Computed properties of In3Ga3PSb5 (Cm)

The starting structure is that of InSb (F-43m), with 1/2 of the In replaced by Ga and 1/6 of the Sb replaced by P in one ordered arrangement.

Method
VASP relaxed the cell in PBE, with PBE PAW potentials (P, Ga_d, In_d, Sb), a 520 eV cutoff, Gaussian smearing of 0.1 eV. That geometry also served for LAK (VASP). A copy was also relaxed with the machine-learned potential PET-OMAD-S.

Computing times, on virtual CPUs of a shared server
Method | k-points | One run
PBE (VASP) | 8×8×3 | 5.9 min on 16 CPUs
LAK (VASP) | 8×8×3 | 26 min on 16 CPUs
PET-OMAD-S | n/a | under 1 s on 1 CPU
One run is the wall time to compute the 12-atom cell from scratch, at fixed geometry with those k-points, plus any analysis of its bands, orbitals and charges, which differs between methods.

The formation energy's elemental references include orthorhombic P.

Properties
Band gap (eV): PBE gives 0.00, LAK gives 0.20
Formation energy (eV/atom): PBE gives −0.149, PET-OMAD-S gives −0.112
Volume per atom (Å³): PBE gives 31.38, PET-OMAD-S gives 29.80
Bulk modulus (GPa): PET-OMAD-S gives 48

It has no band gap in PBE.

Stability
At 0 K, PET-OMAD-S finds no imaginary vibration in a supercell of 48 atoms.

Structure
data_In3Ga3PSb5
_symmetry_space_group_name_H-M 'Cm'
_symmetry_Int_Tables_number 8
_cell_length_a 14.76
_cell_length_b 4.459
_cell_length_c 12.641
_cell_angle_alpha 90
_cell_angle_beta 115.16
_cell_angle_gamma 90
loop_
_atom_site_label
_atom_site_fract_x
_atom_site_fract_y
_atom_site_fract_z
P1 0.1621 0 0.9568
Ga1 0.0146 0 0.993
Ga2 0.9972 0 0.5049
Ga3 0.3315 0 0.6717
In1 0.6636 0 0.3342
In2 0.6663 0 0.8454
In3 0.3259 0 0.15
Sb1 0.4925 0 0.6238
Sb2 0.5022 0 0.1071
Sb3 0.839 0 0.2945
Sb4 0.1642 0 0.4719
Sb5 0.8409 0 0.7968